Crystal record: Ca2La2Al3GaSi4 (Cm)

This crystal was built from CaLaAl2Si2 (P-3m1) by replacing 25% of the Al by Ga in an ordered pattern.

r2SCAN: meta-GGA DFT, gave the structure
HSE06: hybrid DFT, relaxed for itself
PBEsol: plane-wave DFT, relaxed for itself

Computing times, on virtual CPUs of a shared Intel Xeon server
Method | k-points | One run
r2SCAN | 7×7×7 | 5 min on 1 CPU
PBEsol | 7×7×7 | 3.1 min on 1 CPU
r2SCAN+SOC | 7×7×7 | 5.7 min on 4 CPUs
HSE06 | 7×7×7 | 9.1 min on 12 CPUs
One run is the wall time to compute the 12-atom cell from scratch, at fixed geometry with those k-points, plus any analysis of its bands, orbitals and charges, which differs between methods.

HSE06 tends to make a metal's bands too wide and its moments too large, so a GGA is often nearer to measurement. The density of states is a broadened average over interpolated bands, and can be 20% or more from the value at the Fermi level itself.

{"space_group": "Cm (No. 8)", "abc_angstrom": [19.31, 4.182, 7.246], "angles": [90, 112.01, 90], "sites": [["Ga", "2a", 0.1301, 0, 0.7972], ["Al", "2a", 0.6254, 0, 0.2919], ["Al", "2a", 0.8742, 0, 0.2073], ["Al", "2a", 0.3751, 0, 0.7086], ["Si", "2a", 0.3822, 0, 0.0487], ["Si", "2a", 0.8797, 0, 0.5464], ["Si", "2a", 0.6156, 0, 0.9476], ["Si", "2a", 0.1178, 0, 0.4527], ["Ca", "2a", 0, 0, 0.9973], ["Ca", "2a", 0.5005, 0, 0.503], ["La", "2a", 0.2495, 0, 0.2488], ["La", "2a", 0.7498, 0, 0.7505]]}

At 0 K, r2SCAN finds no imaginary vibration at the zone centre, though the machine-learned potential PET-OMAD-S finds it unstable, with imaginary vibration in a supercell of 24 atoms (down to 45i cm⁻¹).

Property | Method and value
Formation energy (eV/atom) | r2SCAN gives −0.582, HSE06 gives −0.561, PBEsol gives −0.540
Volume per atom (Å³) | r2SCAN gives 22.60, HSE06 gives 22.47, PBEsol gives 21.79
Bulk modulus (GPa) | PBEsol gives 68
Density of states within 0.4 eV of E_F (states/eV per atom) | r2SCAN gives 0.41, HSE06 gives 0.35, PBEsol gives 0.45

It has no band gap in r2SCAN. It has none in HSE06 either.